Crystal record: Hf2NbSe3Te3 (P3m1)

Hf2NbSe3Te3 was derived from Hf2TaSe3Te3 (P3m1; itself made from HfSe2 by substitution) by replacing Ta by Nb.

Structure relaxed by r2SCAN+rVV10 in the program VASP. Also run on that structure: the hybrid HSE06 (VASP). Relaxed separately: rev-vdW-DF2 (VASP).

Computing times, on virtual CPUs of a shared Intel Xeon server
Method | k-points | One run
r2SCAN+rVV10 (VASP) | 10×10×2 | not given
rev-vdW-DF2 (VASP) | 10×10×2 | not given
TM (VASP) | 10×10×2 | not given
HSE06 (VASP) | 10×10×2 | not given
PBEsol+DMFT (w2dynamics) | 10×10×2 | 10 min on 8 CPUs
One run is the wall time to compute the 9-atom cell from scratch, at fixed geometry with those k-points, plus any analysis of its bands, orbitals and charges, which differs between methods. HSE06 (VASP) takes its exact exchange from every second k-point along each axis. DMFT's k-points and times are for primitive cells, which can have fewer atoms, and one run covers its bands and all the iterations of its loop.

HSE06 tends to make a metal's bands too wide and its moments too large, so a GGA is often nearer to measurement. The density of states is a broadened average over interpolated bands, and can be 20% or more from the value at the Fermi level itself.

data_Hf2NbSe3Te3
_symmetry_space_group_name_H-M 'P3m1'
_symmetry_Int_Tables_number 156
_cell_length_a 3.756
_cell_length_b 3.756
_cell_length_c 19.663
_cell_angle_alpha 90
_cell_angle_beta 90
_cell_angle_gamma 120
loop_
_atom_site_label
_atom_site_fract_x
_atom_site_fract_y
_atom_site_fract_z
Se1 0.6667 0.3333 0.2524
Se2 0.6667 0.3333 0.5858
Se3 0.3333 0.6667 0.7441
Te1 0.3333 0.6667 0.0948
Te2 0.3333 0.6667 0.4214
Te3 0.6667 0.3333 0.9072
Hf1 0 0 0.001
Hf2 0 0 0.6649
Nb1 0 0 0.3285

Method | Formation energy (eV/atom) | Volume per atom (Å³) | Density of states at E_F (states/eV per atom)
r2SCAN+rVV10 | −1.054 | 26.70 | 0.42
HSE06 | n/a | n/a | 0.32
rev-vdW-DF2 | −0.905 | 26.04 | 0.45

It has no band gap in r2SCAN+rVV10, and the states at the Fermi level are mainly Nb d and Hf d. It has none in HSE06 either. Dynamical mean-field theory (PBEsol+DMFT in w2dynamics; U = 3 eV and J = 0.48 eV on Nb d; a static U of 3 eV on Se p and 2 eV on Te p) describes the paramagnet at 600 K. Such results depend on U and J, and some true Mott insulators stay metals. The paramagnet is a Fermi liquid. It has a mass enhancement of 1.2 and no large unscreened d moment.